Relaxed structures: Sc2HfNiCu2Al3

The Sc and Hf atoms of Sc2HfNiCu2Al3 were arranged in different patterns on the sites that they share. All patterns used one cell of 18 atoms with 6 of these sites, and the atoms and the lattice relaxed.

Sc2HfNiCu2Al3 (Amm2), relaxed in r2SCAN (VASP):
{"group": "Amm2", "cell": {"a": 3.51, "b": 11.981, "c": 6.885}, "sites": [["Al", "2b", 0.5, 0, 0.9586], ["Al", "4e", 0.5, 0.1228, 0.3293], ["Cu", "4e", 0.5, 0.165, 0.7039], ["Hf", "2a", 0, 0, 0.6124], ["Ni", "2a", 0, 0, 0.2089], ["Sc", "4d", 0, 0.2038, 0.0013]]}

Sc2HfNiCu2Al3 (Amm2), relaxed in PBEsol (VASP):
{"group": "Amm2", "cell": {"a": 3.48, "b": 11.942, "c": 6.864}, "sites": [["Al", "2b", 0.5, 0, 0.957], ["Al", "4e", 0.5, 0.1242, 0.33], ["Cu", "4e", 0.5, 0.1653, 0.7042], ["Hf", "2a", 0, 0, 0.6111], ["Ni", "2a", 0, 0, 0.2089], ["Sc", "4d", 0, 0.2032, 0.0019]]}

Sc2HfNiCu2Al3 (Imm2), relaxed in PBEsol (VASP):
{"group": "Imm2", "cell": {"a": 7.004, "b": 11.862, "c": 6.864}, "sites": [["Al", "4c", 0.2449, 0.5, 0.0393], ["Al", "8e", 0.2471, 0.1242, 0.1675], ["Cu", "8e", 0.2422, 0.3324, 0.2905], ["Hf", "4d", 0, 0.2948, 0.99], ["Ni", "2a", 0, 0, 0.2952], ["Ni", "2b", 0, 0.5, 0.7904], ["Sc", "2a", 0, 0, 0.8822], ["Sc", "2b", 0, 0.5, 0.3862], ["Sc", "4d", 0, 0.2019, 0.4992]]}

Sc2HfNiCu2Al3 (Cm), relaxed in PBEsol (VASP):
{"group": "Cm", "cell": {"a": 13.76, "b": 6.949, "c": 6.887, "beta": 119.93}, "sites": [["Al", "4b", 0.1238, 0.245, 0.79], ["Al", "4b", 0.376, 0.2574, 0.5433], ["Al", "4b", 0.5, 0.238, 0.0405], ["Cu", "4b", 0.1672, 0.273, 0.4592], ["Cu", "4b", 0.3335, 0.2389, 0.1234], ["Hf", "2a", 0.2998, 0.5, 0.8036], ["Hf", "2a", 0.4982, 0, 0.3911], ["Ni", "2a", 0.4992, 0.5, 0.805], ["Ni", "2a", 0.4994, 0, 0.7787], ["Sc", "2a", 0.0014, 0, 0.3773], ["Sc", "2a", 0.202, 0, 0.2059], ["Sc", "2a", 0.2047, 0.5, 0.1885], ["Sc", "2a", 0.2942, 0, 0.78]]}

Sc2HfNiCu2Al3 (Ima2), relaxed in PBEsol (VASP):
{"group": "Ima2", "cell": {"a": 6.978, "b": 11.888, "c": 6.887}, "sites": [["Al", "4a", 0, 0, 0.2102], ["Al", "8c", 0.0028, 0.1242, 0.5831], ["Cu", "8c", 0.0136, 0.167, 0.959], ["Hf", "4b", 0.25, 0.2013, 0.2574], ["Ni", "4b", 0.25, 0.5, 0.9571], ["Sc", "4b", 0.25, 0.5039, 0.3649], ["Sc", "4b", 0.25, 0.7048, 0.7548]]}
